Relaxed structures: K3Na3B2S6

In K3Na3B2S6, one S atom in 12 (site 2 of 3) was replaced by Se or Sb. All runs used one cell of 28 atoms, in which the atoms and the lattice relaxed.

K3Na3B2S6 (P-1), relaxed in PBEsol (VASP):
{"group": "P-1", "cell": {"a": 6.847, "b": 7.032, "c": 8.698, "alpha": 92.18, "beta": 111.14, "gamma": 118.51}, "sites": [["B", "2i", 0.1886, 0.2595, 0.2727], ["K", "1c", 0, 0.5, 0], ["K", "2i", 0.3733, 0.1858, 0.9847], ["Na", "1b", 0, 0, 0.5], ["Na", "2i", 0.3161, 0.6867, 0.5046], ["S", "2i", 0.0754, 0.7357, 0.7184], ["S", "2i", 0.1889, 0.9977, 0.2645], ["S", "2i", 0.4457, 0.5154, 0.2693]]}

Se substituting for S (site 2 of 3) in K3Na3B2S6 (P-1), 1 in 12, relaxed in PBEsol (VASP):
28
Lattice="3.4554 6.2718 -0.1181 -3.5811 2.0204 7.9531 6.6895 -4.1969 7.7826" pbc="T T T"
Se 2.918 3.496 2.045
B 3.927 5.22 2.041
S -0.464 0.514 2.089
Na 1.673 1.178 3.773
Na 5.271 3.095 3.938
Na 1.42 5.374 3.943
S 7.776 3.185 5.491
S 3.692 1.529 5.667
S 0.915 3.121 5.665
B 2.769 3.12 5.665
S 3.664 4.716 5.706
K 8.228 0.831 7.434
K 1.378 0.788 7.65
K 5.288 3.168 7.817
K -1.595 3.085 7.929
K 5.13 -1.271 8.016
K 1.716 4.936 8.049
S 2.823 2.562 9.899
S 2.852 -0.621 9.952
B 3.756 0.978 9.963
S 5.602 1.003 10.008
S -1.274 0.944 10.163
Na 4.981 3.318 11.485
Na 5.099 -1.096 11.829
Na 1.29 1.156 11.843
S 6.96 3.589 13.409
B 2.594 -1.085 13.56
S 3.501 0.499 13.616

Sb substituting for S (site 2 of 3) in K3Na3B2S6 (P-1), 1 in 12, spin-polarized, relaxed in PBEsol (VASP):
28
Lattice="3.4718 6.3839 -0.2084 -3.6326 1.9658 8.1458 6.5858 -4.2926 7.921" pbc="T T T"
Sb 2.615 3.414 2.044
B 3.888 5.229 2.012
S -0.578 0.378 2.13
Na 1.515 1.06 3.93
Na 5.218 3.31 4.109
Na 1.351 5.545 4.147
S 7.72 3.309 5.493
S 3.658 1.594 5.69
S 0.849 3.121 5.814
B 2.694 3.156 5.753
S 3.565 4.774 5.873
K 8.271 0.812 7.198
K 1.46 0.711 7.727
K 5.274 3.128 7.917
K -1.675 2.817 8.02
K 5.268 -1.394 8.291
K 1.702 4.851 8.277
S 2.83 -0.699 10.098
B 3.69 0.927 10.131
S 2.72 2.487 10.052
S 5.525 1.017 10.202
S -1.385 0.804 10.452
Na 4.871 3.477 11.493
Na 5.003 -1.057 12.056
Na 1.217 1.122 12.059
S 6.839 3.641 13.413
B 2.461 -1.147 13.768
S 3.386 0.413 13.871
